Relaxed structures: Zr4Al2CN

In Zr4Al2CN, every Zr atom was replaced by Ti or Hf. Each began in the structure of Zr4Al2CN, and the atoms and the lattice relaxed within its symmetry.

Ti4Al2CN (P-3m1), held on the lattice of Zr4Al2CN, relaxed in PBEsol (VASP):
{"group": "P-3m1", "cell": {"a": 3.264, "c": 14.349}, "sites": [["Al", "2d", "1/3", "2/3", 0.7466], ["C", "1a", 0, 0, 0], ["N", "1b", 0, 0, 0.5], ["Ti", "2d", "1/3", "2/3", 0.0774], ["Ti", "2d", "1/3", "2/3", 0.4263]]}
